Relaxed structures: Pb3SnTi2O9

In Pb3SnTi2O9, every Pb atom was replaced by Ge, Sr or Ba. Each began in the structure of Pb3SnTi2O9, and the atoms and the lattice relaxed within its symmetry.

Ge3SnTi2O9 (P4/mmm), unstable to distortion according to a learned potential, relaxed in PBE (GPAW):
{"group": "P4/mmm", "cell": {"a": 3.948, "c": 11.773}, "sites": [["Ge", "1a", 0, 0, 0], ["Ge", "2g", 0, 0, 0.3188], ["O", "1c", 0.5, 0.5, 0], ["O", "2e", 0, 0.5, 0.5], ["O", "2h", 0.5, 0.5, 0.325], ["O", "4i", 0, 0.5, 0.1628], ["Sn", "1d", 0.5, 0.5, 0.5], ["Ti", "2h", 0.5, 0.5, 0.164]]}
